Relaxed structures: Hf3Zr2CN4

One point defect at a time was put into Hf3Zr2CN4: Zr vacancy (next to 6 N); Hf vacancy (site 2 of 3). The perfect cell has 30 atoms. Its lattice was held, and the atoms relaxed.

Hf3Zr2CN4 (Cm), relaxed in PBEsol (VASP):
{"group": "Cm", "cell": {"a": 10.648, "b": 3.209, "c": 7.874, "beta": 119.54}, "sites": [["C", "2a", 0.0986, 0.5, 0.8972], ["Hf", "2a", 0.0015, 0, 0.9987], ["Hf", "2a", 0.1998, 0, 0.8022], ["Hf", "2a", 0.4017, 0, 0.6006], ["N", "2a", 0.0003, 0, 0.5058], ["N", "2a", 0.1989, 0, 0.3009], ["N", "2a", 0.3017, 0.5, 0.7002], ["N", "2a", 0.4004, 0, 0.0958], ["Zr", "2a", 0.0987, 0.5, 0.3994], ["Zr", "2a", 0.2985, 0.5, 0.1992]]}

A neutral Zr vacancy (next to 6 N) in Hf3Zr2CN4 (Cm), 30-atom cell, relaxed in PBEsol (VASP):
29
Lattice="-5.3238 -4.814 0.0041 -5.3238 4.814 0.0041 3.8771 0 -6.853" pbc="T T T"
Hf -1.425 -1.584 -6.813
Hf -6.735 0 -6.802
Hf -1.425 1.584 -6.813
N -2.895 0 -6.29
N -2.885 -3.206 -6.186
N -2.885 3.206 -6.186
Zr -4.275 -1.553 -5.466
Zr 0.925 0 -5.454
Zr -4.275 1.553 -5.466
N -0.436 -1.665 -4.815
N -5.799 0 -4.77
N -0.436 1.665 -4.815
Zr -1.937 -3.147 -4.115
Zr -1.937 3.147 -4.115
N -3.461 -1.67 -3.362
N 1.899 0 -3.4
N -3.461 1.67 -3.362
Hf -4.782 0 -2.766
Hf -4.913 -3.255 -2.748
Hf -4.913 3.255 -2.748
N -6.274 -1.611 -2.05
N -0.937 0 -1.958
N -6.274 1.611 -2.05
Hf -2.437 -1.586 -1.395
Hf -7.772 0 -1.405
Hf -2.437 1.586 -1.395
C -3.872 -3.212 -0.696
C -3.872 0 -0.701
C -3.872 3.212 -0.696

A neutral Hf vacancy (site 2 of 3) in Hf3Zr2CN4 (Cm), 30-atom cell, relaxed in PBEsol (VASP):
29
Lattice="-5.3238 -4.814 0.0041 -5.3238 4.814 0.0041 3.8771 0 -6.853" pbc="T T T"
N -2.894 -3.215 -6.177
N -2.894 0.006 -6.177
N -2.841 3.209 -6.049
Zr -4.393 -1.605 -5.54
Zr 0.947 -0.021 -5.525
Zr -4.377 1.626 -5.521
N -0.494 -1.605 -4.791
N -5.814 -0.006 -4.783
N -0.491 1.611 -4.788
Zr -1.928 -3.187 -4.067
Zr -1.928 -0.022 -4.067
Zr -1.907 3.209 -4.051
N -3.424 -1.605 -3.51
N -8.724 0.001 -3.386
N -3.4 1.604 -3.39
Hf -4.747 -3.167 -2.702
Hf -4.747 -0.043 -2.702
Hf -4.878 3.209 -2.707
N -0.883 0.08 -2.101
N -6.207 1.525 -2.097
N -6.247 -1.605 -2.036
Hf -2.436 1.55 -1.352
Hf -7.759 0.055 -1.348
C -3.919 -3.262 -0.665
C -3.919 0.053 -0.665
C -3.896 3.209 -0.716
Hf -5.277 -1.605 -0.032
Hf -0.071 -0.04 -0.049
Hf -5.395 1.644 -0.045
